Trigonal Mn3STe2 from first principles

This crystal was modelled from Cd3STe2 (P3m1; itself made from CdTe by substitution) by replacing Cd by Zn, then replacing Zn by Mn.

Structure relaxed by PBEsol in the program VASP. Also run on that structure: r2SCAN (VASP) and MS1 (VASP). Relaxed separately: the machine-learned potential MACE-MPA-0.

Computing times, on virtual CPUs of a shared Intel Xeon server
Method | k-points | One run
PBEsol (VASP) | 8×8×2 | not given
r2SCAN (VASP) | 8×8×2 | not given
MS1 (VASP) | 8×8×2 | not given
HSE06 (VASP) | 8×8×2 | not given
MACE-MPA-0 | n/a | under 1 s on 1 CPU
PBEsol+DMFT (w2dynamics) | 10×10×2 | 24 min on 16 CPUs
One run is the wall time to compute the 12-atom cell from scratch, at fixed geometry with those k-points, plus any analysis of its bands, orbitals and charges, which differs between methods. HSE06 (VASP) takes its exact exchange from every second k-point along each axis. DMFT's k-points and times are for primitive cells, which can have fewer atoms, and one run covers its bands and all the iterations of its loop.

The formation energy's elemental references include antiferromagnetic fcc Mn and the S8 molecule. MS1 is a meta-GGA “made simple”, with one fitted parameter. The density of states is a broadened average over interpolated bands, and can be 20% or more from the value at the Fermi level itself. The spins were started parallel, and another order may lie lower.

The crystal is trigonal, P3m1 (No. 156), with a = 4.201 Å, c = 21.055 Å. Its sites are S 1b (1/3, 2/3, 0.1210), 1b (1/3, 2/3, 0.8014); Mn 1b (1/3, 2/3, 0.0085), 1c (2/3, 1/3, 0.1440), 1b (1/3, 2/3, 0.3282), 1c (2/3, 1/3, 0.5092), 1b (1/3, 2/3, 0.6896), 1c (2/3, 1/3, 0.8244); Te 1c (2/3, 1/3, 0.2754), 1b (1/3, 2/3, 0.4560), 1c (2/3, 1/3, 0.6366), 1c (2/3, 1/3, 0.9558).

Property | Method and value
Formation energy (eV/atom) | PBEsol gives 0.012, MACE-MPA-0 gives −0.229
Spin moment per atom (μB) | PBEsol gives 2.42, r2SCAN gives 2.49, MS1 gives 2.49
Volume per atom (Å³) | PBEsol gives 26.82, MACE-MPA-0 gives 29.55
Bulk modulus (GPa) | MACE-MPA-0 gives 36
Density of states within 0.4 eV of E_F (states/eV per atom) | PBEsol gives 0.80, r2SCAN gives 0.32, MS1 gives 0.37

It has no band gap in PBEsol, and the states at the Fermi level are mainly Mn d. Dynamical mean-field theory (PBEsol+DMFT in w2dynamics; U = 6 eV and J = 0.76 eV on Mn d; a static U of 3 eV on S p and 2 eV on Te p) describes the paramagnet at 600 K. Such results depend on U and J, and a gap is typically 0.6 eV off. The paramagnet is an insulator, whose states are 37% Mn d just below the gap and 90% just above. It has a gap of about 0.4 eV and unscreened d moments of up to 4.4 μB.

At 0 K, MACE-MPA-0 finds no imaginary vibration in a supercell of 48 atoms.